Orthorhombic TiRu2Al5 from first principles

This crystal was derived from TiNi2Al5 (P2/m; itself made from Al by substitution) by replacing Ni by Ru.

r2SCAN: meta-GGA DFT (our DFT code), gave the structure
HSE06: hybrid DFT (our DFT code), relaxed for itself
PBEsol: plane-wave DFT (our DFT code), relaxed for itself
MACE-MPA-0: machine-learned potential, relaxed for itself

Computing times, on virtual CPUs of a shared AMD EPYC server
Method | k-points | One run
r2SCAN (our DFT code) | 8×7×8 | 47 s on 1 CPU
r2SCAN (VASP) | 8×7×8 | not given
PBEsol (our DFT code) | 8×7×8 | 33 s on 1 CPU
rMS-RPBEl (VASP) | 8×7×8 | not given
r2SCAN+rVV10 (our DFT code) | 8×7×8 | 32 s on 1 CPU
HSE12s (our DFT code) | 7×6×7 | 50 s on 4 CPUs
HSE06 (our DFT code) | 7×6×7 | 46 s on 4 CPUs
MACE-MPA-0 | n/a | under 1 s on 1 CPU
PBEsol+DMFT (w2dynamics) | 8×8×6 | not given
One run is the wall time to compute the 8-atom cell from scratch, at fixed geometry with those k-points, plus any analysis of its bands, orbitals and charges, which differs between methods. DMFT's k-points and times are for primitive cells, which can have fewer atoms, and one run covers its bands and all the iterations of its loop.

The cell's proportions changed by 39% as it relaxed. A machine-learned potential finds that this structure, once disturbed, distorts and gains at least 33 meV per atom. HSE06 tends to make a metal's bands too wide and its moments too large, so a GGA is often nearer to measurement. The density of states is a broadened average over interpolated bands, and can be 20% or more from the value at the Fermi level itself.

Property | r2SCAN | HSE06 | PBEsol | MACE-MPA-0
Formation energy (eV/atom) | −0.478 | −0.529 | −0.407 | −0.432
Volume per atom (Å³) | 14.28 | 14.18 | 14.21 | 14.55
Bulk modulus (GPa) | n/a | 166 | 159 | 157
Density of states at E_F (states/eV per atom) | 0.30 | 0.23 | 0.34 | n/a
Shear modulus (GPa) | n/a | 77 | 67 | 48
Debye temperature from elasticity (K) | n/a | 508 | 474 | 406
Highest phonon at Γ (cm⁻¹) | n/a | 415 | 410 | 348

It has no band gap in r2SCAN. It has none in HSE12s or HSE06 either. Dynamical mean-field theory (PBEsol+DMFT in w2dynamics; U = 4.7 eV and J = 0.62 eV on Ru d; U = 3.7 eV and J = 0.57 eV on Ti d) describes the paramagnet at 600 K. Such results depend on U and J. The paramagnet is a Fermi liquid. It has a mass enhancement of 1.1 and no large unscreened d moment.

At 0 K, PBEsol finds it unstable, with imaginary vibration at the zone centre (down to 85i cm⁻¹).

The crystal is orthorhombic (Pmmm). Its primitive cell in POSCAR format:
TiRu2Al5
1.0
4.2441 0 0.7299
0 6.2297 0
-0.722 0 4.1981
Al Ti Ru
5 1 2
Direct
0 0.5 0
0 0.7446 0.5
0.5 0 0.5
0 0.2554 0.5
0.5 0.5 0.5
0 0 0
0.5 0.7518 0
0.5 0.2482 0